LiCuPb2Cl6 (R3)

This crystal was built from LiAgPb2Cl6 (R3) by replacing Ag by Cu.

Method
We optimised the atoms and lattice with plane-wave PBEsol in VASP, keeping the symmetry. We then ran the hybrid HSE06 (VASP) on the result. For comparison we relaxed it with the machine-learned potential SevenNet-l3i5.

Computing times, on virtual CPUs of a shared Intel Xeon server
Method | k-points | One run
PBEsol (VASP) | 5×5×5 | 3.9 min on 1 CPU
r2SCAN (VASP) | 5×5×5 | 9.9 min on 4 CPUs
MS1 (VASP) | 5×5×5 | 9.5 min on 4 CPUs
HSE06 (VASP) | 3×3×3 | 5.5 min on 16 CPUs
DD-r2SCANH (VASP) | 3×3×3 | 6.2 min on 16 CPUs
SevenNet-l3i5 | n/a | under 1 s on 1 CPU
One run is the wall time to compute the 10-atom cell from scratch, at fixed geometry with those k-points, plus any analysis of its bands, orbitals and charges, which differs between methods. One run of DD-r2SCANH (VASP) leaves out the run for its permittivity.

An atom moved by 1.1 Å as the cell relaxed, so its bonds may not be those that it was built with. Spin-orbit coupling is left out of the properties listed below, though the crystal holds Pb. Optical values are for the mean permittivity over polarisations, from direct transitions, broadened by 0.1 eV or more, and lack excitons, local fields and phonons. They have a k-mesh of their own (8×8×8), which can leave them a few per cent off. For HSE06 they come from the transitions of PBEsol, all moved by the difference between the direct gaps, which can jump by a few tenths of an eV where that gap changes its k-point or its bands. The onset of absorption is not the band gap. In tests on known crystals, it was typically 23% too low in PBEsol and 8% too low in r2SCAN, but 9% too high with the hybrid HSE06. In tests on transparent crystals, the index at 589 nm was typically 11% too high in PBEsol and 6% too high in r2SCAN, and 3 or 4% off with the hybrid HSE06.

Structure
The crystal is trigonal (R3). Its primitive cell in fractional coordinates:
a, b, c = 7.382, 7.382, 7.382 Å; α, β, γ = 55.53°, 55.53°, 55.53°
Li 0.9934 0.9934 0.9934
Cl 0.1047 0.3422 0.7325
Cl 0.3422 0.7325 0.1047
Cl 0.7325 0.1047 0.3422
Cl 0.8488 0.6284 0.2172
Cl 0.6284 0.2172 0.8488
Cl 0.2172 0.8488 0.6284
Cu 0.5607 0.5607 0.5607
Pb 0.7869 0.7869 0.7869
Pb 0.3011 0.3011 0.3011

Properties
Property | PBEsol | HSE06 | SevenNet-l3i5
Band gap (eV) | 2.36 | 3.89 | n/a
Formation energy (eV/atom) | −1.139 | n/a | −1.167
Volume per atom (Å³) | 25.49 | n/a | 27.89
Onset of strong absorption (10 per μm), in eV | 3.01 | 4.10 | n/a
Reflectance at 589 nm (%) | 16.7 | 12.1 | n/a
Refractive index at 589 nm | 2.38 | 2.07 | n/a

In PBEsol the gap is direct; the valence edge is mainly Cu d; the conduction edge is mainly Pb p and Cl p. LDA in the program GPAW disagrees on the volume per atom, giving 22.83 Å³.

Stability
At 0 K, SevenNet-l3i5 finds no imaginary vibration in a supercell of 80 atoms.